Relaxed structures: Sn5GeSi3C3

Biaxial strain was applied to Sn5GeSi3C3 in the (010) plane. Positive strain is tensile. Indices refer to the conventional cell of the ordered crystal (Cm). On the hexagonal axes of the simpler crystal in which Sn and Ge aren't told apart, (010) is of the type {11-20}. The atoms and the rest of the lattice relaxed, so that the only stress is the imposed one.

Sn5GeSi3C3 (Cm), relaxed in PBEsol (our DFT code):
{"group": "Cm", "cell": {"a": 6.634, "b": 11.491, "c": 6.764, "beta": 109.01}, "sites": [["C", "2a", 0.0055, 0, 0.0179], ["C", "4b", 0.0011, 0.3323, 0.0004], ["Ge", "2a", 0.1098, 0, 0.3317], ["Si", "2a", 0.4782, 0, 0.4971], ["Si", "4b", 0.0096, 0.155, 0.5001], ["Sn", "2a", 0.1333, 0.5, 0.9046], ["Sn", "4b", 0.1144, 0.3322, 0.3435], ["Sn", "4b", 0.1365, 0.1652, 0.9054]]}

Sn5GeSi3C3 (Cm), relaxed in LDA (CP2K):
{"group": "Cm", "cell": {"a": 6.548, "b": 11.34, "c": 6.659, "beta": 109.08}, "sites": [["C", "2a", 0.0061, 0, 0.0191], ["C", "4b", 0.0012, 0.3324, 0.0013], ["Ge", "2a", 0.1108, 0, 0.3347], ["Si", "2a", 0.4795, 0, 0.4962], ["Si", "4b", 0.0085, 0.1558, 0.4988], ["Sn", "2a", 0.1327, 0.5, 0.9028], ["Sn", "4b", 0.115, 0.3324, 0.3452], ["Sn", "4b", 0.1357, 0.1652, 0.9034]]}

Sn5GeSi3C3 (Cm), -1% biaxial strain in the (010) plane, relaxed in r2SCAN (our DFT code):
{"group": "Cm", "cell": {"a": 6.605, "b": 11.619, "c": 6.703, "beta": 109.11}, "sites": [["C", "2a", 0.4943, 0.5, 0.9813], ["C", "4b", 0.4988, 0.1677, 0.0001], ["Ge", "2a", 0.3897, 0.5, 0.6649], ["Si", "2a", 0.0205, 0.5, 0.5046], ["Si", "4b", 0.4901, 0.3448, 0.5019], ["Sn", "2a", 0.3672, 0, 0.096], ["Sn", "4b", 0.3644, 0.3348, 0.0955], ["Sn", "4b", 0.3858, 0.1679, 0.6542]]}

Sn5GeSi3C3 (Cm), -1% biaxial strain in the (010) plane, relaxed in PBEsol (our DFT code):
{"group": "Cm", "cell": {"a": 6.567, "b": 11.568, "c": 6.697, "beta": 109.01}, "sites": [["C", "2a", 0.4951, 0.5, 0.9833], ["C", "4b", 0.4988, 0.1677, 0.0004], ["Ge", "2a", 0.3911, 0.5, 0.6682], ["Si", "2a", 0.0206, 0.5, 0.5031], ["Si", "4b", 0.4888, 0.3452, 0.5], ["Sn", "2a", 0.3672, 0, 0.095], ["Sn", "4b", 0.3641, 0.3348, 0.0943], ["Sn", "4b", 0.3862, 0.168, 0.6554]]}

Sn5GeSi3C3 (Cm), -1% biaxial strain in the (010) plane, relaxed in HSE06 (our DFT code):
{"group": "Cm", "cell": {"a": 6.58, "b": 11.575, "c": 6.686, "beta": 109.1}, "sites": [["C", "2a", 0.0055, 0, 0.018], ["C", "4b", 0.0012, 0.3323, 0.9999], ["Ge", "2a", 0.1101, 0, 0.3348], ["Si", "2a", 0.48, 0, 0.4959], ["Si", "4b", 0.0098, 0.1555, 0.4986], ["Sn", "2a", 0.133, 0.5, 0.9043], ["Sn", "4b", 0.114, 0.3321, 0.3453], ["Sn", "4b", 0.1357, 0.1652, 0.9048]]}

Sn5GeSi3C3 (Cm), -1% biaxial strain in the (010) plane, relaxed in LDA (CP2K):
{"group": "Cm", "cell": {"a": 6.482, "b": 11.403, "c": 6.594, "beta": 109.08}, "sites": [["C", "2a", 0.0054, 0, 0.018], ["C", "4b", 0.0011, 0.3324, 0.0005], ["Ge", "2a", 0.1102, 0, 0.3348], ["Si", "2a", 0.4806, 0, 0.4961], ["Si", "4b", 0.0099, 0.1557, 0.4988], ["Sn", "2a", 0.1324, 0.5, 0.9031], ["Sn", "4b", 0.1145, 0.3322, 0.3462], ["Sn", "4b", 0.1352, 0.1653, 0.9036]]}

Sn5GeSi3C3 (Cm), +1% biaxial strain in the (010) plane, relaxed in r2SCAN (our DFT code):
{"group": "Cm", "cell": {"a": 6.739, "b": 11.494, "c": 6.838, "beta": 109.11}, "sites": [["C", "2a", 0.493, 0.5, 0.9789], ["C", "4b", 0.4988, 0.1676, 0.9985], ["Ge", "2a", 0.3882, 0.5, 0.6649], ["Si", "2a", 0.0224, 0.5, 0.5046], ["Si", "4b", 0.4926, 0.3444, 0.5019], ["Sn", "2a", 0.367, 0, 0.0966], ["Sn", "4b", 0.3636, 0.3349, 0.0957], ["Sn", "4b", 0.3846, 0.1674, 0.6563]]}

Sn5GeSi3C3 (Cm), +1% biaxial strain in the (010) plane, relaxed in PBEsol (our DFT code):
{"group": "Cm", "cell": {"a": 6.7, "b": 11.421, "c": 6.832, "beta": 109.01}, "sites": [["C", "2a", 0.0062, 0, 0.0195], ["C", "4b", 0.001, 0.3324, 0.001], ["Ge", "2a", 0.1109, 0, 0.332], ["Si", "2a", 0.4774, 0, 0.4972], ["Si", "4b", 0.0081, 0.1552, 0.5001], ["Sn", "2a", 0.1334, 0.5, 0.9042], ["Sn", "4b", 0.115, 0.3325, 0.3423], ["Sn", "4b", 0.1369, 0.1651, 0.9052]]}

Sn5GeSi3C3 (Cm), +1% biaxial strain in the (010) plane, relaxed in HSE06 (our DFT code):
{"group": "Cm", "cell": {"a": 6.713, "b": 11.453, "c": 6.821, "beta": 109.1}, "sites": [["C", "2a", 0.4934, 0.5, 0.9797], ["C", "4b", 0.4988, 0.1676, 0.9985], ["Ge", "2a", 0.3884, 0.5, 0.6653], ["Si", "2a", 0.0218, 0.5, 0.5042], ["Si", "4b", 0.4926, 0.3442, 0.5016], ["Sn", "2a", 0.3669, 0, 0.0964], ["Sn", "4b", 0.3636, 0.3348, 0.0955], ["Sn", "4b", 0.3847, 0.1674, 0.6566]]}

Sn5GeSi3C3 (Cm), +1% biaxial strain in the (010) plane, relaxed in LDA (CP2K):
{"group": "Cm", "cell": {"a": 6.613, "b": 11.282, "c": 6.727, "beta": 109.08}, "sites": [["C", "2a", 0.4931, 0.5, 0.9798], ["C", "4b", 0.4987, 0.1675, 0.998], ["Ge", "2a", 0.3885, 0.5, 0.6655], ["Si", "2a", 0.0215, 0.5, 0.5038], ["Si", "4b", 0.4927, 0.3441, 0.5013], ["Sn", "2a", 0.3672, 0, 0.0975], ["Sn", "4b", 0.3639, 0.3348, 0.0966], ["Sn", "4b", 0.3845, 0.1674, 0.6558]]}

Sn5GeSi3C3 (Cm), +2% biaxial strain in the (010) plane, relaxed in r2SCAN (our DFT code):
{"group": "Cm", "cell": {"a": 6.805, "b": 11.44, "c": 6.906, "beta": 109.11}, "sites": [["C", "2a", 0.0078, 0, 0.0221], ["C", "4b", 0.0013, 0.3324, 0.0023], ["Ge", "2a", 0.1125, 0, 0.3349], ["Si", "2a", 0.4766, 0, 0.4951], ["Si", "4b", 0.0062, 0.1557, 0.4978], ["Sn", "2a", 0.1327, 0.5, 0.9032], ["Sn", "4b", 0.116, 0.3328, 0.3429], ["Sn", "4b", 0.1367, 0.1651, 0.9043]]}

Sn5GeSi3C3 (Cm), +2% biaxial strain in the (010) plane, relaxed in PBEsol (our DFT code):
{"group": "Cm", "cell": {"a": 6.766, "b": 11.351, "c": 6.899, "beta": 109.01}, "sites": [["C", "2a", 0.0068, 0, 0.0201], ["C", "4b", 0.0012, 0.3324, 0.0019], ["Ge", "2a", 0.1115, 0, 0.3312], ["Si", "2a", 0.4759, 0, 0.4974], ["Si", "4b", 0.0068, 0.1551, 0.5001], ["Sn", "2a", 0.1336, 0.5, 0.904], ["Sn", "4b", 0.1156, 0.3328, 0.3414], ["Sn", "4b", 0.1375, 0.1651, 0.9052]]}

Sn5GeSi3C3 (Cm), +2% biaxial strain in the (010) plane, relaxed in HSE06 (our DFT code):
{"group": "Cm", "cell": {"a": 6.779, "b": 11.4, "c": 6.888, "beta": 109.1}, "sites": [["C", "2a", 0.0073, 0, 0.0213], ["C", "4b", 0.0013, 0.3325, 0.0023], ["Ge", "2a", 0.1123, 0, 0.3345], ["Si", "2a", 0.4772, 0, 0.4956], ["Si", "4b", 0.0063, 0.156, 0.4982], ["Sn", "2a", 0.1329, 0.5, 0.9034], ["Sn", "4b", 0.1158, 0.3328, 0.3425], ["Sn", "4b", 0.1367, 0.1651, 0.9045]]}

Sn5GeSi3C3 (Cm), +2% biaxial strain in the (010) plane, relaxed in LDA (CP2K):
{"group": "Cm", "cell": {"a": 6.679, "b": 11.228, "c": 6.793, "beta": 109.08}, "sites": [["C", "2a", 0.0077, 0, 0.0212], ["C", "4b", 0.0015, 0.3325, 0.0028], ["Ge", "2a", 0.1121, 0, 0.3342], ["Si", "2a", 0.4775, 0, 0.4961], ["Si", "4b", 0.0061, 0.1561, 0.4985], ["Sn", "2a", 0.1327, 0.5, 0.9024], ["Sn", "4b", 0.1159, 0.3328, 0.3433], ["Sn", "4b", 0.1364, 0.1652, 0.9035]]}

Sn5GeSi3C3 (Cm), +2% biaxial strain in the (010) plane, other dimensions held, relaxed in r2SCAN (our DFT code):
{"group": "Cm", "cell": {"a": 6.805, "b": 11.555, "c": 6.906, "beta": 109.11}, "sites": [["C", "2a", 0.0078, 0, 0.0223], ["C", "4b", 0.0014, 0.3324, 0.0023], ["Ge", "2a", 0.1122, 0, 0.3355], ["Si", "2a", 0.4774, 0, 0.4946], ["Si", "4b", 0.0067, 0.1558, 0.4971], ["Sn", "2a", 0.1326, 0.5, 0.9034], ["Sn", "4b", 0.1155, 0.3327, 0.3432], ["Sn", "4b", 0.1365, 0.1651, 0.9044]]}

Sn5GeSi3C3 (Cm), +2% biaxial strain in the (010) plane, other dimensions held, relaxed in PBEsol (our DFT code):
{"group": "Cm", "cell": {"a": 6.766, "b": 11.491, "c": 6.899, "beta": 109.01}, "sites": [["C", "2a", 0.0067, 0, 0.0203], ["C", "4b", 0.0013, 0.3324, 0.0021], ["Ge", "2a", 0.1111, 0, 0.3318], ["Si", "2a", 0.477, 0, 0.4963], ["Si", "4b", 0.0076, 0.1553, 0.499], ["Sn", "2a", 0.133, 0.5, 0.9043], ["Sn", "4b", 0.1152, 0.3326, 0.3421], ["Sn", "4b", 0.137, 0.1652, 0.9054]]}

Sn5GeSi3C3 (Cm), +2% biaxial strain in the (010) plane, other dimensions held, relaxed in HSE06 (our DFT code):
{"group": "Cm", "cell": {"a": 6.779, "b": 11.512, "c": 6.888, "beta": 109.1}, "sites": [["C", "2a", 0.0073, 0, 0.0215], ["C", "4b", 0.0014, 0.3325, 0.0024], ["Ge", "2a", 0.112, 0, 0.3351], ["Si", "2a", 0.478, 0, 0.495], ["Si", "4b", 0.0067, 0.1561, 0.4975], ["Sn", "2a", 0.1327, 0.5, 0.9036], ["Sn", "4b", 0.1154, 0.3327, 0.343], ["Sn", "4b", 0.1365, 0.1651, 0.9045]]}

Sn5GeSi3C3 (Cm), +2% biaxial strain in the (010) plane, other dimensions held, relaxed in LDA (CP2K):
{"group": "Cm", "cell": {"a": 6.679, "b": 11.339, "c": 6.793, "beta": 109.08}, "sites": [["C", "2a", 0.0077, 0, 0.0214], ["C", "4b", 0.0016, 0.3325, 0.0029], ["Ge", "2a", 0.1119, 0, 0.3348], ["Si", "2a", 0.4783, 0, 0.4954], ["Si", "4b", 0.0065, 0.1562, 0.4977], ["Sn", "2a", 0.1324, 0.5, 0.9027], ["Sn", "4b", 0.1156, 0.3327, 0.3437], ["Sn", "4b", 0.1362, 0.1652, 0.9035]]}
